Relaxed structures: Ba3OS2

One point defect at a time was put into Ba3OS2: Ba vacancy (next to 3 O and 3 S); O interstitial; S interstitial. The perfect cell has 24 atoms. Its lattice was held, and the atoms relaxed.

Ba3OS2 (P-3m1), relaxed in AM05 (SIESTA):
{"group": "P-3m1", "cell": {"a": 4.277, "c": 10.642}, "sites": [["Ba", "1a", 0, 0, 0], ["Ba", "2d", "1/3", "2/3", 0.3611], ["O", "1b", 0, 0, 0.5], ["S", "2d", "1/3", "2/3", 0.8194]]}

A neutral Ba vacancy (next to 3 O and 3 S) in Ba3OS2 (P-3m1), 24-atom cell, spin-polarized, relaxed in r2SCAN (VASP):
{"group": "P3m1", "cell": {"a": 8.627, "c": 10.662}, "sites": [["Ba", "1a", 0, 0, 0.9975], ["Ba", "1c", "2/3", "1/3", 0.6487], ["Ba", "3d", 0.0043, 0.5022, 0.0004], ["Ba", "3d", 0.17, 0.34, 0.6249], ["Ba", "3d", 0.3409, 0.1705, 0.3628], ["O", "1a", 0, 0, 0.5], ["O", "3d", 0.5216, 0.0432, 0.5159], ["S", "1b", "1/3", "2/3", 0.8135], ["S", "1c", "2/3", "1/3", 0.1748], ["S", "3d", 0.1624, 0.3248, 0.1776], ["S", "3d", 0.3239, 0.1619, 0.8197]]}

A neutral Ba vacancy (next to 3 O and 3 S) in Ba3OS2 (P-3m1), 24-atom cell, spin-polarized, relaxed in PBEsol (VASP):
{"group": "P3m1", "cell": {"a": 8.507, "c": 10.547}, "sites": [["Ba", "1b", "1/3", "2/3", 0.6486], ["Ba", "1c", "2/3", "1/3", 0.9981], ["Ba", "3d", 0.0072, 0.5036, 0.3633], ["Ba", "3d", 0.1645, 0.329, 0.0007], ["Ba", "3d", 0.3248, 0.1624, 0.6239], ["O", "1c", "2/3", "1/3", 0.4986], ["O", "3d", 0.1874, 0.3747, 0.5168], ["S", "1a", 0, 0, 0.8141], ["S", "1b", "1/3", "2/3", 0.175], ["S", "3d", 0.3428, 0.1714, 0.1765], ["S", "3d", 0.5051, 0.0101, 0.8201]]}

A neutral Ba vacancy (next to 3 O and 3 S) in Ba3OS2 (P-3m1), 24-atom cell, spin-polarized, relaxed in AM05 (SIESTA):
{"group": "P3m1", "cell": {"a": 8.554, "c": 10.642}, "sites": [["Ba", "1a", 0, 0, 0.0004], ["Ba", "1c", "2/3", "1/3", 0.6481], ["Ba", "3d", 0.004, 0.502, 0], ["Ba", "3d", 0.1703, 0.3406, 0.6252], ["Ba", "3d", 0.3408, 0.1704, 0.3623], ["O", "1a", 0, 0, 0.4987], ["O", "3d", 0.5206, 0.0412, 0.5153], ["S", "1b", "1/3", "2/3", 0.8137], ["S", "1c", "2/3", "1/3", 0.1745], ["S", "3d", 0.164, 0.3281, 0.1778], ["S", "3d", 0.3227, 0.1613, 0.8203]]}

A neutral O interstitial in Ba3OS2 (P-3m1), 24-atom cell, relaxed in r2SCAN (VASP):
25
Lattice="4.3133 -7.4708 0 4.3133 7.4708 0 0 0 10.6623" pbc="T T T"
Ba 6.429 -3.798 0.041
Ba 8.574 -0.083 0.041
Ba 6.396 3.679 0.03
Ba 4.209 -0.04 0.165
S 4.258 -2.571 2.003
S 2.094 1.182 2.014
S 6.426 1.184 2.003
S 4.272 4.905 2.034
Ba 4.282 -5.062 3.893
Ba 2.08 -1.306 3.931
Ba 6.422 -1.317 3.938
Ba 4.242 2.438 3.931
O 4.272 -0.076 5.374
O 2.119 3.655 5.388
O 6.444 3.651 5.439
O 4.277 7.394 5.388
Ba 4.209 -2.618 6.774
Ba 6.442 1.25 6.774
Ba 2.14 1.155 6.858
Ba 4.262 4.911 6.927
S 4.276 -5.059 8.762
S 2.243 -1.298 8.769
S 6.273 -1.231 8.775
S 4.316 2.293 8.769
O 3.347 5.439 9.265

A neutral O interstitial in Ba3OS2 (P-3m1), 24-atom cell, relaxed in PBEsol (VASP):
25
Lattice="4.2533 -7.3669 0 4.2533 7.3669 0 0 0 10.5472" pbc="T T T"
Ba 6.334 -3.745 0.041
Ba 8.452 -0.076 0.041
Ba 6.302 3.63 0.028
Ba 4.15 -0.039 0.165
S 4.195 -2.538 1.979
S 2.063 1.166 1.992
S 6.337 1.172 1.979
S 4.209 4.839 2.009
Ba 4.218 -4.989 3.853
Ba 2.047 -1.287 3.886
Ba 6.33 -1.297 3.893
Ba 4.18 2.407 3.886
O 4.214 -0.075 5.318
O 2.093 3.606 5.327
O 4.218 7.287 5.327
O 6.352 3.601 5.383
Ba 4.152 -2.578 6.703
Ba 6.35 1.229 6.703
Ba 2.109 1.14 6.784
Ba 4.203 4.842 6.845
S 4.212 -4.986 8.667
S 2.22 -1.275 8.675
S 6.189 -1.216 8.692
S 4.256 2.251 8.675
O 3.328 5.347 9.167

A neutral O interstitial in Ba3OS2 (P-3m1), 24-atom cell, relaxed in AM05 (SIESTA):
25
Lattice="4.2771 -7.4081 0 4.2771 7.4081 0 0 0 10.6418" pbc="T T T"
Ba 6.367 -3.767 0.041
Ba 8.499 -0.074 0.041
Ba 6.338 3.65 0.029
Ba 4.174 -0.039 0.172
S 4.219 -2.553 1.992
S 2.074 1.173 2.005
S 6.373 1.179 1.992
S 4.233 4.865 2.018
Ba 4.241 -5.017 3.878
Ba 2.061 -1.295 3.908
Ba 6.37 -1.307 3.912
Ba 4.205 2.418 3.908
O 4.229 -0.071 5.366
O 2.104 3.632 5.374
O 6.395 3.617 5.427
O 4.237 7.325 5.374
Ba 4.178 -2.594 6.774
Ba 6.388 1.235 6.774
Ba 2.125 1.144 6.859
Ba 4.228 4.868 6.916
S 4.234 -5.013 8.748
S 2.231 -1.283 8.762
S 6.209 -1.214 8.771
S 4.28 2.265 8.762
O 3.35 5.375 9.257

A neutral S interstitial in Ba3OS2 (P-3m1), 24-atom cell, relaxed in r2SCAN (VASP):
25
Lattice="4.3133 -7.4708 0 4.3133 7.4708 0 0 0 10.6623" pbc="T T T"
Ba 6.47 -3.638 0.007
Ba 4.346 0.052 0.001
Ba 8.594 0.052 0.001
Ba 2.157 -3.663 0.052
S 2.157 1.315 1.742
S 6.47 1.294 1.844
S 4.296 -2.382 1.965
S 4.331 5.089 1.965
Ba 4.152 -4.876 3.747
Ba 4.474 2.595 3.747
Ba 6.47 -1.007 3.824
Ba 2.157 -0.882 3.866
O 2.157 2.228 4.772
S 6.47 -3.709 5.426
O 4.413 -0.15 5.395
O 8.527 -0.15 5.395
O 6.47 3.685 5.369
Ba 6.47 1.256 6.816
Ba 4.116 -2.352 6.891
Ba 4.511 5.119 6.891
Ba 2.157 1.207 7.092
S 6.47 -1.237 8.681
S 4.274 -4.917 8.778
S 4.353 2.553 8.778
S 2.157 -1.216 8.907

A neutral S interstitial in Ba3OS2 (P-3m1), 24-atom cell, relaxed in PBEsol (VASP):
25
Lattice="4.2533 -7.3669 0 4.2533 7.3669 0 0 0 10.5472" pbc="T T T"
Ba 6.38 -3.576 0.01
Ba 2.127 -3.607 0.055
S 2.127 1.303 1.711
S 6.38 1.275 1.823
S 4.232 -2.336 1.947
S 4.274 5.031 1.947
Ba 4.09 -4.79 3.699
Ba 4.417 2.577 3.699
Ba 6.38 -0.989 3.789
Ba 2.127 -0.835 3.827
O 2.127 2.162 4.705
O 4.355 -0.171 5.344
O 8.404 -0.171 5.344
O 6.38 3.599 5.315
S 6.38 -3.67 5.363
Ba 6.38 1.24 6.74
Ba 4.056 -2.322 6.815
Ba 4.451 5.045 6.815
Ba 2.127 1.196 7.027
S 6.38 -1.228 8.576
S 4.214 -4.845 8.69
S 4.292 2.522 8.69
S 2.127 -1.2 8.816
Ba 4.29 0.054 10.546
Ba 8.47 0.054 10.546

A neutral S interstitial in Ba3OS2 (P-3m1), 24-atom cell, relaxed in AM05 (SIESTA):
25
Lattice="4.2771 -7.4081 0 4.2771 7.4081 0 0 0 10.6418" pbc="T T T"
Ba 4.25 -7.352 0.005
Ba 2.139 -3.634 0.045
Ba 6.416 -3.611 0.012
Ba 4.304 0.056 0.005
S 2.139 1.302 1.757
S 6.416 1.281 1.837
S 4.255 -2.36 1.95
S 4.299 5.048 1.95
Ba 4.116 -4.827 3.728
Ba 4.439 2.581 3.728
Ba 6.416 -1.008 3.804
Ba 2.139 -0.911 3.86
O 2.139 2.175 4.744
O 2.139 -3.699 5.339
S 6.416 -3.675 5.419
O 4.4 -0.148 5.393
O 8.431 -0.148 5.393
Ba 6.416 1.233 6.809
Ba 4.092 -2.332 6.891
Ba 4.463 5.076 6.891
Ba 2.139 1.202 7.081
S 6.416 -1.224 8.679
S 4.241 -4.875 8.765
S 4.313 2.534 8.765
S 2.139 -1.205 8.889
